Relaxed structures: NbW2

Films of NbW2 were cut with (010) or (100) faces. Each has the bulk's composition, and bare surfaces. Indices refer to the conventional cell of the ordered crystal (Cmmm). On the cubic axes of the simpler crystal in which Nb and W aren't told apart, (010) is of the type {110} and (100) is of the type {100}. The in-plane lattice was held at the bulk's, and all atoms relaxed.

The (010) surface of NbW2 (Cmmm), 13.5 Å film, relaxed in r2SCAN:
12
Lattice="3.2024 0 0 0 4.5397 0 0 0 24.2666" pbc="T T F"
Nb 1.601 2.27 6.481
W 0 0 6.615
W 1.601 0 8.736
W 0 2.27 8.726
W 0 0 11.01
Nb 1.601 2.27 10.973
W 1.601 0 13.256
Nb 0 2.27 13.293
W 0 0 15.531
W 1.601 2.27 15.541
W 1.601 0 17.651
Nb 0 2.27 17.785

The (010) surface of NbW2 (Cmmm), 13.5 Å film, relaxed in PBEsol:
12
Lattice="3.1828 0 0 0 4.5129 0 0 0 24.2666" pbc="T T F"
Nb 1.591 2.256 6.518
W 0 0 6.641
W 0 2.256 8.746
W 1.591 0 8.756
W 0 0 11.015
Nb 1.591 2.256 10.984
W 1.591 0 13.252
Nb 0 2.256 13.282
W 0 0 15.511
W 1.591 2.256 15.52
W 1.591 0 17.625
Nb 0 2.256 17.748

The (100) surface of NbW2 (Cmmm), 9.5 Å film, relaxed in r2SCAN:
36
Lattice="4.5397 0 0 0 13.5978 0 0 0 20.9569" pbc="T T F"
W 2.27 0 6.496
W 0 1.723 6.544
Nb 2.27 4.805 6.466
Nb 2.27 8.793 6.466
W 0 11.875 6.544
W 0 6.799 6.646
Nb 2.27 2.21 8.044
W 0 4.5 7.999
W 0 9.097 7.999
Nb 2.27 11.387 8.044
W 2.27 6.799 8.082
W 0 0 8.28
Nb 2.27 4.553 9.614
W 0 6.799 9.636
Nb 2.27 9.045 9.614
W 2.27 0 9.724
W 0 2.302 9.703
W 0 11.295 9.703
W 2.27 6.799 11.233
W 0 0 11.321
Nb 2.27 2.246 11.343
W 0 4.497 11.254
W 0 9.101 11.254
Nb 2.27 11.352 11.343
W 0 6.799 12.677
W 2.27 0 12.875
Nb 2.27 4.588 12.913
Nb 2.27 9.009 12.913
W 0 2.298 12.958
W 0 11.299 12.958
W 0 0 14.311
W 0 5.076 14.413
W 0 8.522 14.413
Nb 2.27 1.994 14.491
W 2.27 6.799 14.461
Nb 2.27 11.604 14.491

The (100) surface of NbW2 (Cmmm), 9.5 Å film, relaxed in PBEsol:
36
Lattice="4.5129 0 0 0 13.5211 0 0 0 20.9569" pbc="T T F"
W 2.256 0 6.529
Nb 2.256 4.772 6.493
Nb 2.256 8.749 6.493
W 0 1.753 6.58
W 0 11.768 6.58
W 0 6.761 6.661
W 0 4.469 8.015
W 0 9.052 8.015
Nb 2.256 2.212 8.059
W 2.256 6.761 8.103
Nb 2.256 11.31 8.059
W 0 0 8.28
Nb 2.256 4.525 9.621
W 0 6.761 9.642
Nb 2.256 8.996 9.621
W 2.256 0 9.721
W 0 2.287 9.704
W 0 11.234 9.704
W 2.256 6.761 11.236
W 0 0 11.315
Nb 2.256 2.236 11.336
W 0 4.473 11.253
W 0 9.048 11.253
Nb 2.256 11.285 11.336
W 0 6.761 12.677
W 2.256 0 12.854
W 0 2.292 12.942
Nb 2.256 4.549 12.897
Nb 2.256 8.972 12.897
W 0 11.229 12.942
W 0 0 14.296
W 0 5.007 14.377
W 2.256 6.761 14.428
W 0 8.514 14.377
Nb 2.256 1.988 14.464
Nb 2.256 11.533 14.464
